Relaxed structures: NaCrSe2

In NaCrSe2, one Se atom in 14 (site 2 of 2) was replaced by S, Cl or As. All runs used one cell of 28 atoms, in which the atoms and the lattice relaxed.

S substituting for Se (site 2 of 2) in NaCrSe2 (R3m), 1 in 14, spin-polarized, relaxed in r2SCAN:
{"group": "R3", "cell": {"a": 9.872, "c": 20.68}, "sites": [["Cr", "3a", 0, 0, 0.1671], ["Cr", "9b", 0.0467, 0.2332, 0.8334], ["Cr", "9b", 0.1433, 0.7152, 0.1674], ["Na", "3a", 0, 0, 0.9998], ["Na", "9b", 0.0459, 0.2324, 0.6686], ["Na", "9b", 0.1442, 0.715, 0.9993], ["S", "3a", 0, 0, 0.7719], ["Se", "3a", 0, 0, 0.5678], ["Se", "9b", 0.0456, 0.2384, 0.2332], ["Se", "9b", 0.0493, 0.2392, 0.4337], ["Se", "9b", 0.1417, 0.7145, 0.7669], ["Se", "9b", 0.1424, 0.7148, 0.5676]]}

S substituting for Se (site 2 of 2) in NaCrSe2 (R3m), 1 in 14, spin-polarized, relaxed in PBEsol:
{"group": "R3", "cell": {"a": 9.761, "c": 20.541}, "sites": [["Cr", "3a", 0, 0, 0.8328], ["Cr", "9b", 0.0487, 0.8102, 0.4993], ["Cr", "9b", 0.1473, 0.4339, 0.8334], ["Na", "3a", 0, 0, 0.0001], ["Na", "9b", 0.0483, 0.811, 0.6673], ["Na", "9b", 0.1469, 0.4345, 0.9978], ["S", "3a", 0, 0, 0.2267], ["Se", "3a", 0, 0, 0.4334], ["Se", "9b", 0.0478, 0.8084, 0.8987], ["Se", "9b", 0.0483, 0.809, 0.1001], ["Se", "9b", 0.1401, 0.4282, 0.4346], ["Se", "9b", 0.1435, 0.4274, 0.2319]]}

Cl substituting for Se (site 2 of 2) in NaCrSe2 (R3m), 1 in 14, spin-polarized, relaxed in r2SCAN:
{"group": "R3", "cell": {"a": 9.941, "c": 20.68}, "sites": [["Cl", "3a", 0, 0, 0.7616], ["Cr", "3a", 0, 0, 0.1677], ["Cr", "9b", 0.0496, 0.247, 0.8361], ["Cr", "9b", 0.142, 0.7132, 0.1675], ["Na", "3a", 0, 0, 0.9996], ["Na", "9b", 0.0491, 0.2393, 0.6665], ["Na", "9b", 0.1439, 0.7173, 0.0004], ["Se", "3a", 0, 0, 0.5679], ["Se", "9b", 0.0472, 0.2382, 0.4339], ["Se", "9b", 0.0522, 0.2377, 0.2352], ["Se", "9b", 0.1431, 0.7142, 0.7673], ["Se", "9b", 0.1444, 0.7141, 0.5665]]}

Cl substituting for Se (site 2 of 2) in NaCrSe2 (R3m), 1 in 14, spin-polarized, relaxed in PBEsol:
{"group": "R3", "cell": {"a": 9.824, "c": 20.533}, "sites": [["Cl", "3a", 0, 0, 0.2356], ["Cr", "3a", 0, 0, 0.8325], ["Cr", "9b", 0.0469, 0.8091, 0.499], ["Cr", "9b", 0.1371, 0.4212, 0.8309], ["Na", "3a", 0, 0, 0.0002], ["Na", "9b", 0.0499, 0.8102, 0.6662], ["Na", "9b", 0.1423, 0.4266, 0.0001], ["Se", "3a", 0, 0, 0.4327], ["Se", "9b", 0.0473, 0.8109, 0.101], ["Se", "9b", 0.0477, 0.8096, 0.8984], ["Se", "9b", 0.1425, 0.4284, 0.2317], ["Se", "9b", 0.1463, 0.4292, 0.4331]]}

As substituting for Se (site 2 of 2) in NaCrSe2 (R3m), 1 in 14, spin-polarized, relaxed in r2SCAN:
{"group": "R3", "cell": {"a": 9.855, "c": 20.91}, "sites": [["As", "3a", 0, 0, 0.7661], ["Cr", "3a", 0, 0, 0.1682], ["Cr", "9b", 0.0466, 0.2328, 0.8338], ["Cr", "9b", 0.1434, 0.7155, 0.1675], ["Na", "3a", 0, 0, 0.0006], ["Na", "9b", 0.0468, 0.2365, 0.6662], ["Na", "9b", 0.1435, 0.715, 0.0005], ["Se", "3a", 0, 0, 0.5662], ["Se", "9b", 0.0489, 0.2392, 0.4345], ["Se", "9b", 0.0494, 0.2378, 0.2343], ["Se", "9b", 0.1425, 0.7143, 0.7678], ["Se", "9b", 0.1427, 0.7143, 0.5676]]}

As substituting for Se (site 2 of 2) in NaCrSe2 (R3m), 1 in 14, spin-polarized, relaxed in PBEsol:
{"group": "R3", "cell": {"a": 9.732, "c": 20.77}, "sites": [["As", "3a", 0, 0, 0.234], ["Cr", "3a", 0, 0, 0.8318], ["Cr", "9b", 0.0497, 0.8108, 0.499], ["Cr", "9b", 0.1499, 0.4371, 0.8331], ["Na", "3a", 0, 0, 0.999], ["Na", "9b", 0.0476, 0.8101, 0.6659], ["Na", "9b", 0.1424, 0.4293, 0.0005], ["Se", "3a", 0, 0, 0.4346], ["Se", "9b", 0.0476, 0.809, 0.1], ["Se", "9b", 0.048, 0.8092, 0.8976], ["Se", "9b", 0.1429, 0.4268, 0.2309], ["Se", "9b", 0.1433, 0.4288, 0.4339]]}
